Relaxed structures: Sc4PdNi2Cu

Biaxial strain was applied to Sc4PdNi2Cu in the (10-10) plane. Positive strain is tensile. Indices refer to the conventional cell of the ordered crystal (R-3m). On the cubic axes of the simpler crystal in which Cu and Pd aren't told apart, (10-10) is of the type {211}. The atoms and the rest of the lattice relaxed, so that the only stress is the imposed one.

Sc4PdNi2Cu (R-3m), relaxed in GAM (VASP):
{"group": "R-3m", "cell": {"a": 4.627, "c": 22.674}, "sites": [["Cu", "3b", 0, 0, 0.5], ["Ni", "6c", 0, 0, 0.2512], ["Pd", "3a", 0, 0, 0], ["Sc", "6c", 0, 0, 0.1262], ["Sc", "6c", 0, 0, 0.3762]]}

Sc4PdNi2Cu (R-3m), relaxed in r2SCAN+rVV10 (our DFT code):
{"group": "R-3m", "cell": {"a": 4.519, "c": 22.159}, "sites": [["Cu", "3b", 0, 0, 0.5], ["Ni", "6c", 0, 0, 0.2508], ["Pd", "3a", 0, 0, 0], ["Sc", "6c", 0, 0, 0.1264], ["Sc", "6c", 0, 0, 0.3765]]}

Sc4PdNi2Cu (R-3m), relaxed in HSE06 (our DFT code):
{"group": "R-3m", "cell": {"a": 4.548, "c": 22.35}, "sites": [["Cu", "3b", 0, 0, 0.5], ["Ni", "6c", 0, 0, 0.2514], ["Pd", "3a", 0, 0, 0], ["Sc", "6c", 0, 0, 0.1259], ["Sc", "6c", 0, 0, 0.376]]}

Sc4PdNi2Cu (R-3m), relaxed in vdW-DF-C09 (SIESTA):
{"group": "R-3m", "cell": {"a": 4.486, "c": 22.017}, "sites": [["Cu", "3b", 0, 0, 0.5], ["Ni", "6c", 0, 0, 0.2501], ["Pd", "3a", 0, 0, 0], ["Sc", "6c", 0, 0, 0.1263], ["Sc", "6c", 0, 0, 0.3764]]}

Sc4PdNi2Cu (R-3m), -0.5% biaxial strain in the (10-10) plane, relaxed in r2SCAN (our DFT code):
{"group": "C2/m", "cell": {"a": 7.892, "b": 4.513, "c": 7.831, "beta": 109.65}, "sites": [["Cu", "2d", 0, 0.5, 0.5], ["Ni", "4i", 0.2485, 0.5, 0.2477], ["Pd", "2a", 0, 0, 0], ["Sc", "4i", 0.1239, 0.5, 0.8709], ["Sc", "4i", 0.1266, 0, 0.3793]]}

Sc4PdNi2Cu (R-3m), -0.5% biaxial strain in the (10-10) plane, relaxed in PBEsol (our DFT code):
{"group": "C2/m", "cell": {"a": 7.83, "b": 4.477, "c": 7.768, "beta": 109.66}, "sites": [["Cu", "2d", 0, 0.5, 0.5], ["Ni", "4i", 0.2484, 0.5, 0.2475], ["Pd", "2a", 0, 0, 0], ["Sc", "4i", 0.124, 0.5, 0.871], ["Sc", "4i", 0.1265, 0, 0.3791]]}

Sc4PdNi2Cu (R-3m), -0.5% biaxial strain in the (10-10) plane, relaxed in GAM (VASP):
{"group": "C2/m", "cell": {"a": 8.046, "b": 4.604, "c": 7.987, "beta": 109.69}, "sites": [["Cu", "2d", 0, 0.5, 0.5], ["Ni", "4i", 0.2485, 0.5, 0.2464], ["Pd", "2a", 0, 0, 0], ["Sc", "4i", 0.1239, 0.5, 0.8713], ["Sc", "4i", 0.1264, 0, 0.3788]]}

Sc4PdNi2Cu (R-3m), -0.5% biaxial strain in the (10-10) plane, relaxed in r2SCAN+rVV10 (our DFT code):
{"group": "C2/m", "cell": {"a": 7.864, "b": 4.497, "c": 7.804, "beta": 109.65}, "sites": [["Cu", "2d", 0, 0.5, 0.5], ["Ni", "4i", 0.2485, 0.5, 0.2474], ["Pd", "2a", 0, 0, 0], ["Sc", "4i", 0.1238, 0.5, 0.8707], ["Sc", "4i", 0.1266, 0, 0.3794]]}

Sc4PdNi2Cu (R-3m), -0.5% biaxial strain in the (10-10) plane, relaxed in HSE06 (our DFT code):
{"group": "C2/m", "cell": {"a": 7.917, "b": 4.526, "c": 7.865, "beta": 109.52}, "sites": [["Cu", "2d", 0, 0.5, 0.5], ["Ni", "4i", 0.2479, 0.5, 0.2457], ["Pd", "2a", 0, 0, 0], ["Sc", "4i", 0.1242, 0.5, 0.8719], ["Sc", "4i", 0.1263, 0, 0.378]]}

Sc4PdNi2Cu (R-3m), +0.5% biaxial strain in the (10-10) plane, relaxed in r2SCAN (our DFT code):
{"group": "C2/m", "cell": {"a": 7.82, "b": 4.558, "c": 7.891, "beta": 109.27}, "sites": [["Cu", "2d", 0, 0.5, 0.5], ["Ni", "4i", 0.2499, 0.5, 0.248], ["Pd", "2a", 0, 0, 0], ["Sc", "4i", 0.1233, 0.5, 0.8707], ["Sc", "4i", 0.1261, 0, 0.3788]]}

Sc4PdNi2Cu (R-3m), +0.5% biaxial strain in the (10-10) plane, relaxed in PBEsol (our DFT code):
{"group": "C2/m", "cell": {"a": 7.758, "b": 4.522, "c": 7.827, "beta": 109.27}, "sites": [["Cu", "2d", 0, 0.5, 0.5], ["Ni", "4i", 0.2499, 0.5, 0.2478], ["Pd", "2a", 0, 0, 0], ["Sc", "4i", 0.1233, 0.5, 0.8709], ["Sc", "4i", 0.126, 0, 0.3786]]}

Sc4PdNi2Cu (R-3m), +0.5% biaxial strain in the (10-10) plane, relaxed in GAM (VASP):
{"group": "C2/m", "cell": {"a": 7.982, "b": 4.65, "c": 8.046, "beta": 109.24}, "sites": [["Cu", "2d", 0, 0.5, 0.5], ["Ni", "4i", 0.2492, 0.5, 0.2467], ["Pd", "2a", 0, 0, 0], ["Sc", "4i", 0.1235, 0.5, 0.8712], ["Sc", "4i", 0.126, 0, 0.3784]]}

Sc4PdNi2Cu (R-3m), +0.5% biaxial strain in the (10-10) plane, relaxed in r2SCAN+rVV10 (our DFT code):
{"group": "C2/m", "cell": {"a": 7.792, "b": 4.542, "c": 7.864, "beta": 109.26}, "sites": [["Cu", "2d", 0, 0.5, 0.5], ["Ni", "4i", 0.2498, 0.5, 0.2477], ["Pd", "2a", 0, 0, 0], ["Sc", "4i", 0.1233, 0.5, 0.8706], ["Sc", "4i", 0.1261, 0, 0.379]]}

Sc4PdNi2Cu (R-3m), +0.5% biaxial strain in the (10-10) plane, relaxed in HSE06 (our DFT code):
{"group": "C2/m", "cell": {"a": 7.841, "b": 4.571, "c": 7.934, "beta": 109.31}, "sites": [["Cu", "2d", 0, 0.5, 0.5], ["Ni", "4i", 0.2492, 0.5, 0.2457], ["Pd", "2a", 0, 0, 0], ["Sc", "4i", 0.1237, 0.5, 0.8718], ["Sc", "4i", 0.1255, 0, 0.3774]]}

Sc4PdNi2Cu (R-3m), +1% biaxial strain in the (10-10) plane, relaxed in r2SCAN (our DFT code):
{"group": "C2/m", "cell": {"a": 7.785, "b": 4.581, "c": 7.922, "beta": 109.09}, "sites": [["Cu", "2d", 0, 0.5, 0.5], ["Ni", "4i", 0.2495, 0, 0.7519], ["Pd", "2a", 0, 0, 0], ["Sc", "4i", 0.1231, 0.5, 0.8706], ["Sc", "4i", 0.1258, 0, 0.3786]]}

Sc4PdNi2Cu (R-3m), +1% biaxial strain in the (10-10) plane, relaxed in PBEsol (our DFT code):
{"group": "C2/m", "cell": {"a": 7.723, "b": 4.545, "c": 7.855, "beta": 109.04}, "sites": [["Cu", "2d", 0, 0.5, 0.5], ["Ni", "4i", 0.2495, 0, 0.7521], ["Pd", "2a", 0, 0, 0], ["Sc", "4i", 0.1231, 0.5, 0.8708], ["Sc", "4i", 0.1258, 0, 0.3784]]}

Sc4PdNi2Cu (R-3m), +1% biaxial strain in the (10-10) plane, relaxed in GAM (VASP):
{"group": "C2/m", "cell": {"a": 7.952, "b": 4.673, "c": 8.075, "beta": 109.02}, "sites": [["Cu", "2d", 0, 0.5, 0.5], ["Ni", "4i", 0.2495, 0.5, 0.2468], ["Pd", "2a", 0, 0, 0], ["Sc", "4i", 0.1233, 0.5, 0.8711], ["Sc", "4i", 0.1258, 0, 0.3782]]}

Sc4PdNi2Cu (R-3m), +1% biaxial strain in the (10-10) plane, relaxed in r2SCAN+rVV10 (our DFT code):
{"group": "C2/m", "cell": {"a": 7.757, "b": 4.564, "c": 7.894, "beta": 109.08}, "sites": [["Cu", "2d", 0, 0.5, 0.5], ["Ni", "4i", 0.2497, 0, 0.7522], ["Pd", "2a", 0, 0, 0], ["Sc", "4i", 0.123, 0.5, 0.8705], ["Sc", "4i", 0.1259, 0, 0.3787]]}

Sc4PdNi2Cu (R-3m), +1% biaxial strain in the (10-10) plane, relaxed in HSE06 (our DFT code):
{"group": "C2/m", "cell": {"a": 7.807, "b": 4.594, "c": 7.97, "beta": 109.25}, "sites": [["Cu", "2d", 0, 0.5, 0.5], ["Ni", "4i", 0.2497, 0.5, 0.2457], ["Pd", "2a", 0, 0, 0], ["Sc", "4i", 0.1234, 0.5, 0.8718], ["Sc", "4i", 0.1251, 0, 0.3771]]}

Sc4PdNi2Cu (R-3m), +1% biaxial strain in the (10-10) plane, relaxed in vdW-DF-C09 (SIESTA):
{"group": "C2/m", "cell": {"a": 7.703, "b": 4.531, "c": 7.839, "beta": 108.97}, "sites": [["Cu", "2d", 0, 0.5, 0.5], ["Ni", "4i", 0.2491, 0, 0.75], ["Pd", "2a", 0, 0, 0], ["Sc", "4i", 0.1232, 0.5, 0.8706], ["Sc", "4i", 0.1259, 0, 0.3786]]}

Sc4PdNi2Cu (R-3m), +1% biaxial strain in the (10-10) plane, other dimensions held, relaxed in r2SCAN (our DFT code):
{"group": "C2/m", "cell": {"a": 7.856, "b": 4.581, "c": 7.931, "beta": 109.28}, "sites": [["Cu", "2d", 0, 0.5, 0.5], ["Ni", "4i", 0.25, 0, 0.7518], ["Pd", "2a", 0, 0, 0], ["Sc", "4i", 0.1234, 0.5, 0.871], ["Sc", "4i", 0.126, 0, 0.3785]]}

Sc4PdNi2Cu (R-3m), +1% biaxial strain in the (10-10) plane, other dimensions held, relaxed in PBEsol (our DFT code):
{"group": "C2/m", "cell": {"a": 7.793, "b": 4.545, "c": 7.867, "beta": 109.28}, "sites": [["Cu", "2d", 0, 0.5, 0.5], ["Ni", "4i", 0.25, 0, 0.752], ["Pd", "2a", 0, 0, 0], ["Sc", "4i", 0.1234, 0.5, 0.8712], ["Sc", "4i", 0.1259, 0, 0.3783]]}

Sc4PdNi2Cu (R-3m), +1% biaxial strain in the (10-10) plane, other dimensions held, relaxed in GAM (VASP):
{"group": "C2/m", "cell": {"a": 8.014, "b": 4.673, "c": 8.088, "beta": 109.29}, "sites": [["Cu", "2d", 0, 0.5, 0.5], ["Ni", "4i", 0.2493, 0.5, 0.2468], ["Pd", "2a", 0, 0, 0], ["Sc", "4i", 0.1236, 0.5, 0.8714], ["Sc", "4i", 0.1259, 0, 0.3782]]}

Sc4PdNi2Cu (R-3m), +1% biaxial strain in the (10-10) plane, other dimensions held, relaxed in r2SCAN+rVV10 (our DFT code):
{"group": "C2/m", "cell": {"a": 7.828, "b": 4.564, "c": 7.903, "beta": 109.28}, "sites": [["Cu", "2d", 0, 0.5, 0.5], ["Ni", "4i", 0.2499, 0.5, 0.2479], ["Pd", "2a", 0, 0, 0], ["Sc", "4i", 0.1234, 0.5, 0.8708], ["Sc", "4i", 0.126, 0, 0.3787]]}

Sc4PdNi2Cu (R-3m), +1% biaxial strain in the (10-10) plane, other dimensions held, relaxed in HSE06 (our DFT code):
{"group": "C2/m", "cell": {"a": 7.878, "b": 4.594, "c": 7.97, "beta": 109.24}, "sites": [["Cu", "2d", 0, 0.5, 0.5], ["Ni", "4i", 0.2493, 0.5, 0.2459], ["Pd", "2a", 0, 0, 0], ["Sc", "4i", 0.1238, 0.5, 0.8721], ["Sc", "4i", 0.1254, 0, 0.377]]}
